Ca2ZnMoO6 (I4/m)

This crystal was modelled from Sr2ZnMoO6 (I4/m) by replacing Sr by Ca.

Method
Structure relaxed by PBEsol in the program VASP. Also run on that structure: the hybrid HSE06@PBE (GPAW). Relaxed separately: the machine-learned potential MACE-MPA-0 and r2SCAN (VASP).

Computing times, on virtual CPUs of a shared Intel Xeon server
Method | k-points | One run
PBEsol (VASP) | 7×7×7 | not given
r2SCAN (VASP) | 7×7×7 | not given
HSE06@PBE (GPAW) | 4×4×4 | 7.1 min on 4 CPUs
MACE-MPA-0 | n/a | under 1 s on 1 CPU
One run is the wall time to compute the 10-atom cell from scratch, at fixed geometry with those k-points, plus any analysis of its bands, orbitals and charges, which differs between methods.

A machine-learned potential finds that this structure, once disturbed, distorts and gains at least 20 meV per atom.

Structure
data_Ca2ZnMoO6
_symmetry_space_group_name_H-M 'I4/m'
_symmetry_Int_Tables_number 87
_cell_length_a 5.427
_cell_length_b 5.427
_cell_length_c 7.852
_cell_angle_alpha 90
_cell_angle_beta 90
_cell_angle_gamma 90
loop_
_atom_site_label
_atom_site_fract_x
_atom_site_fract_y
_atom_site_fract_z
O1 0.1691 0.3088 0
O2 0 0 0.2427
Zn1 0 0 0.5
Ca1 0 0.5 0.25
Mo1 0 0 0

Ca has 8 O at 2.40 to 2.71 Å; Zn has 6 O at 2.02 to 2.07 Å; Mo has 6 O at 1.91 Å.

Properties
Property | Method and value
Band gap (eV) | PBEsol gives 2.15, HSE06@PBE gives 4.20, r2SCAN gives 2.49
Formation energy (eV/atom) | PBEsol gives −2.430, r2SCAN gives −2.590
Volume per atom (Å³) | PBEsol gives 11.56, MACE-MPA-0 gives 12.17, r2SCAN gives 11.68
Mean static permittivity | PBEsol gives 105.3
Harmonic-mean electron mass (m_e) | PBEsol gives 2.020, r2SCAN gives 2.077
Long-wavelength refractive index | PBEsol gives 2.36

In PBEsol the gap is nearly direct; the valence edge is mainly O p and Zn d; the conduction edge is mainly Mo d.

Stability
At 0 K, PBEsol finds it unstable, with imaginary vibration at the zone centre (down to 139i cm⁻¹).